Relaxed structures: IrB2

In IrB2, a fraction x of the Ir atoms was replaced by Pt. Every composition used one cell of 12 atoms with 4 of these sites, and the atoms and the lattice relaxed.

Ir3PtB8 (Fmm2), relaxed in PBEsol (VASP):
{"group": "Fmm2", "cell": {"a": 6.246, "b": 9.13, "c": 8.042}, "sites": [["B", "8c", 0, 0.0991, 0.1748], ["B", "8c", 0, 0.0994, 0.6717], ["B", "16e", 0.2458, 0.1526, 0.3262], ["Ir", "4a", 0, 0, 0.4179], ["Ir", "8b", 0.25, 0.25, 0.0833], ["Pt", "4a", 0, 0, 0.9176]]}

IrPtB4 (Pmm2), relaxed in r2SCAN (VASP):
{"group": "Pmm2", "cell": {"a": 3.133, "b": 4.647, "c": 4.041}, "sites": [["B", "2g", 0, 0.1882, 0.3464], ["B", "2h", 0.5, 0.3043, 0.6554], ["Ir", "1a", 0, 0, 0.8306], ["Pt", "1d", 0.5, 0.5, 0.1658]]}

IrPtB4 (Pmm2), relaxed in PBEsol (VASP):
{"group": "Pmm2", "cell": {"a": 3.103, "b": 4.632, "c": 4.029}, "sites": [["B", "2g", 0, 0.1893, 0.3472], ["B", "2h", 0.5, 0.3036, 0.6545], ["Ir", "1a", 0, 0, 0.8327], ["Pt", "1d", 0.5, 0.5, 0.164]]}

IrPt3B8 (Fmm2), unstable to distortion according to a learned potential, relaxed in PBEsol (VASP):
{"group": "Fmm2", "cell": {"a": 6.169, "b": 9.408, "c": 8.053}, "sites": [["B", "8c", 0, 0.094, 0.3261], ["B", "8c", 0, 0.0949, 0.8255], ["B", "16e", 0.2486, 0.1538, 0.6739], ["Ir", "4a", 0, 0, 0.5849], ["Pt", "4a", 0, 0, 0.0785], ["Pt", "8b", 0.25, 0.25, 0.419]]}

PtB2 (Pmmn), relaxed in r2SCAN (VASP):
{"group": "Pmmn", "origin": 2, "cell": {"a": 3.083, "b": 4.801, "c": 4.045}, "sites": [["B", "4e", 0.25, 0.0634, 0.6478], ["Pt", "2a", 0.25, 0.25, 0.1587]]}

PtB2 (Pmmn), relaxed in PBEsol (VASP):
{"group": "Pmmn", "origin": 2, "cell": {"a": 3.058, "b": 4.776, "c": 4.031}, "sites": [["B", "4e", 0.25, 0.0621, 0.6482], ["Pt", "2a", 0.25, 0.25, 0.1579]]}
